Relaxed structures: YB2

Films of YB2 with (11-20) faces were cut to different thicknesses. Each has the bulk's composition, and bare surfaces. The in-plane lattice was held at the bulk's, and all atoms relaxed.

The (11-20) surface of YB2 (P6/mmm), 6.5 Å film, relaxed in r2SCAN (VASP):
12
Lattice="3.8634 0 0 0 5.7159 0 0 0 17.9099" pbc="T T F"
Y 0 2.858 6.158
B 1.932 0.786 6.599
B 1.932 4.93 6.599
B 1.932 2.029 7.611
B 1.932 3.687 7.611
Y 0 0 8.208
Y 0 2.858 9.702
B 1.932 0.829 10.299
B 1.932 4.887 10.299
B 1.932 2.072 11.311
B 1.932 3.644 11.311
Y 0 0 11.752

The (11-20) surface of YB2 (P6/mmm), 6.5 Å film, relaxed in PBEsol (VASP):
12
Lattice="3.8213 0 0 0 5.6707 0 0 0 17.9099" pbc="T T F"
Y 0 2.835 6.303
B 1.911 0.794 6.699
B 1.911 4.877 6.699
B 1.911 1.983 7.835
B 1.911 3.688 7.835
Y 0 0 8.215
Y 0 2.835 9.695
B 1.911 0.853 10.074
B 1.911 4.818 10.074
B 1.911 2.041 11.211
B 1.911 3.63 11.211
Y 0 0 11.607

The (11-20) surface of YB2 (P6/mmm), 8.2 Å film, relaxed in r2SCAN (VASP):
15
Lattice="3.8634 0 0 0 5.7159 0 0 0 19.5466" pbc="T T F"
Y 0 2.858 6.337
B 1.932 0.814 6.736
B 1.932 4.902 6.736
B 1.932 1.942 8.083
B 1.932 3.774 8.083
Y 0 0 8.179
B 1.932 0.965 9.773
Y 0 2.858 9.773
B 1.932 4.75 9.773
Y 0 0 11.368
B 1.932 1.942 11.463
B 1.932 3.774 11.463
B 1.932 0.814 12.81
B 1.932 4.902 12.81
Y 0 2.858 13.209

The (11-20) surface of YB2 (P6/mmm), 9.8 Å film, relaxed in r2SCAN (VASP):
18
Lattice="3.8634 0 0 0 5.7159 0 0 0 21.1832" pbc="T T F"
Y 0 2.858 6.299
B 1.932 0.82 6.727
B 1.932 4.895 6.727
B 1.932 1.939 8.075
B 1.932 3.776 8.075
Y 0 0 8.163
Y 0 2.858 9.736
B 1.932 0.942 9.8
B 1.932 4.774 9.8
Y 0 0 11.447
B 1.932 1.916 11.383
B 1.932 3.8 11.383
Y 0 2.858 13.02
B 1.932 0.919 13.109
B 1.932 4.797 13.109
B 1.932 2.038 14.456
B 1.932 3.678 14.456
Y 0 0 14.884

The (11-20) surface of YB2 (P6/mmm), 11.5 Å film, relaxed in r2SCAN (VASP):
21
Lattice="3.8634 0 0 0 5.7159 0 0 0 22.8199" pbc="T T F"
Y 0 2.858 6.316
B 1.932 0.816 6.722
B 1.932 4.899 6.722
B 1.932 1.94 8.066
B 1.932 3.776 8.066
Y 0 0 8.161
Y 0 2.858 9.73
B 1.932 0.949 9.798
B 1.932 4.767 9.798
Y 0 0 11.41
B 1.932 1.925 11.41
B 1.932 3.791 11.41
B 1.932 0.949 13.022
B 1.932 4.767 13.022
Y 0 2.858 13.089
Y 0 0 14.659
B 1.932 1.94 14.754
B 1.932 3.776 14.754
B 1.932 0.816 16.098
B 1.932 4.899 16.098
Y 0 2.858 16.503
